Relaxed structures: Ba4SbCl5

In Ba4SbCl5, every Ba atom was replaced by Ca or Sr. Each began in the structure of Ba4SbCl5, and the atoms and the lattice relaxed within its symmetry.

Ba4SbCl5 (Immm), relaxed in r2SCAN+D3(BJ)-ATM (our DFT code):
{"group": "Immm", "cell": {"a": 4.908, "b": 8.738, "c": 17.593}, "sites": [["Ba", "4g", 0, 0.239, 0], ["Ba", "4i", 0, 0, 0.3043], ["Cl", "2b", 0, 0.5, 0.5], ["Cl", "8l", 0, 0.2672, 0.1764], ["Sb", "2c", 0, 0, 0.5]]}

Ba4SbCl5 (Immm), relaxed in rMS-RPBEl (VASP):
{"group": "Immm", "cell": {"a": 4.981, "b": 8.995, "c": 18.099}, "sites": [["Ba", "4g", 0, 0.2444, 0], ["Ba", "4i", 0, 0, 0.308], ["Cl", "2b", 0, 0.5, 0.5], ["Cl", "8l", 0, 0.2702, 0.175], ["Sb", "2c", 0, 0, 0.5]]}

Ba4SbCl5 (Immm), relaxed in BLYP (SIESTA):
{"group": "Immm", "cell": {"a": 5.027, "b": 9.037, "c": 18.165}, "sites": [["Ba", "4g", 0, 0.2433, 0], ["Ba", "4i", 0, 0, 0.3065], ["Cl", "2b", 0, 0.5, 0.5], ["Cl", "8l", 0, 0.2679, 0.1757], ["Sb", "2c", 0, 0, 0.5]]}

Ca4SbCl5 (Immm), unstable to distortion according to a learned potential, relaxed in PBEsol (our DFT code):
{"group": "Immm", "cell": {"a": 4.332, "b": 7.781, "c": 16.118}, "sites": [["Ca", "4g", 0, 0.241, 0], ["Ca", "4i", 0, 0, 0.31], ["Cl", "2b", 0, 0.5, 0.5], ["Cl", "8l", 0, 0.2563, 0.1725], ["Sb", "2c", 0, 0, 0.5]]}

Ca4SbCl5 (Immm), unstable to distortion according to a learned potential, relaxed in rMS-RPBEl (VASP):
{"group": "Immm", "cell": {"a": 4.451, "b": 8.112, "c": 16.865}, "sites": [["Ca", "4g", 0, 0.2456, 0], ["Ca", "4i", 0, 0, 0.3148], ["Cl", "2b", 0, 0.5, 0.5], ["Cl", "8l", 0, 0.2618, 0.1713], ["Sb", "2c", 0, 0, 0.5]]}

Ca4SbCl5 (Immm), unstable to distortion according to a learned potential, relaxed in BLYP (SIESTA):
{"group": "Immm", "cell": {"a": 4.463, "b": 8.109, "c": 16.81}, "sites": [["Ca", "4g", 0, 0.2453, 0], ["Ca", "4i", 0, 0, 0.3139], ["Cl", "2b", 0, 0.5, 0.5], ["Cl", "8l", 0, 0.261, 0.1716], ["Sb", "2c", 0, 0, 0.5]]}

Sr4SbCl5 (Immm), relaxed in PBEsol (our DFT code):
{"group": "Immm", "cell": {"a": 4.591, "b": 8.202, "c": 16.744}, "sites": [["Cl", "2b", 0, 0.5, 0.5], ["Cl", "8l", 0, 0.2618, 0.1748], ["Sb", "2c", 0, 0, 0.5], ["Sr", "4g", 0, 0.2409, 0], ["Sr", "4i", 0, 0, 0.3071]]}

Sr4SbCl5 (Immm), relaxed in r2SCAN+D3(BJ)-ATM (our DFT code):
{"group": "Immm", "cell": {"a": 4.624, "b": 8.235, "c": 16.9}, "sites": [["Cl", "2b", 0, 0.5, 0.5], ["Cl", "8l", 0, 0.2579, 0.1744], ["Sb", "2c", 0, 0, 0.5], ["Sr", "4g", 0, 0.2405, 0], ["Sr", "4i", 0, 0, 0.3073]]}

Sr4SbCl5 (Immm), relaxed in rMS-RPBEl (VASP):
{"group": "Immm", "cell": {"a": 4.725, "b": 8.522, "c": 17.447}, "sites": [["Cl", "2b", 0, 0.5, 0.5], ["Cl", "8l", 0, 0.2638, 0.1737], ["Sb", "2c", 0, 0, 0.5], ["Sr", "4g", 0, 0.2459, 0], ["Sr", "4i", 0, 0, 0.3108]]}

Sr4SbCl5 (Immm), relaxed in BLYP (SIESTA):
{"group": "Immm", "cell": {"a": 4.747, "b": 8.532, "c": 17.428}, "sites": [["Cl", "2b", 0, 0.5, 0.5], ["Cl", "8l", 0, 0.2624, 0.1741], ["Sb", "2c", 0, 0, 0.5], ["Sr", "4g", 0, 0.245, 0], ["Sr", "4i", 0, 0, 0.3096]]}

Sr4SbCl5 (Immm), held on the lattice of Ba4SbCl5, relaxed in r2SCAN (our DFT code):
{"group": "Immm", "cell": {"a": 4.929, "b": 8.791, "c": 17.679}, "sites": [["Cl", "2b", 0, 0.5, 0.5], ["Cl", "8l", 0, 0.2807, 0.1733], ["Sb", "2c", 0, 0, 0.5], ["Sr", "4g", 0, 0.2531, 0], ["Sr", "4i", 0, 0, 0.3137]]}

Sr4SbCl5 (Immm), held on the lattice of Ba4SbCl5, relaxed in PBEsol (our DFT code):
{"group": "Immm", "cell": {"a": 4.855, "b": 8.675, "c": 17.355}, "sites": [["Cl", "2b", 0, 0.5, 0.5], ["Cl", "8l", 0, 0.2817, 0.1738], ["Sb", "2c", 0, 0, 0.5], ["Sr", "4g", 0, 0.2519, 0], ["Sr", "4i", 0, 0, 0.3126]]}

Sr4SbCl5 (Immm), held on the lattice of Ba4SbCl5, relaxed in rMS-RPBEl (VASP):
{"group": "Immm", "cell": {"a": 4.981, "b": 8.995, "c": 18.102}, "sites": [["Cl", "2b", 0, 0.5, 0.5], ["Cl", "8l", 0, 0.2859, 0.1701], ["Sb", "2c", 0, 0, 0.5], ["Sr", "4g", 0, 0.2564, 0], ["Sr", "4i", 0, 0, 0.3201]]}

Sr4SbCl5 (Immm), held on the lattice of Ba4SbCl5, relaxed in BLYP (SIESTA):
{"group": "Immm", "cell": {"a": 5.025, "b": 9.041, "c": 18.171}, "sites": [["Cl", "2b", 0, 0.5, 0.5], ["Cl", "8l", 0, 0.2843, 0.171], ["Sb", "2c", 0, 0, 0.5], ["Sr", "4g", 0, 0.2557, 0], ["Sr", "4i", 0, 0, 0.3186]]}
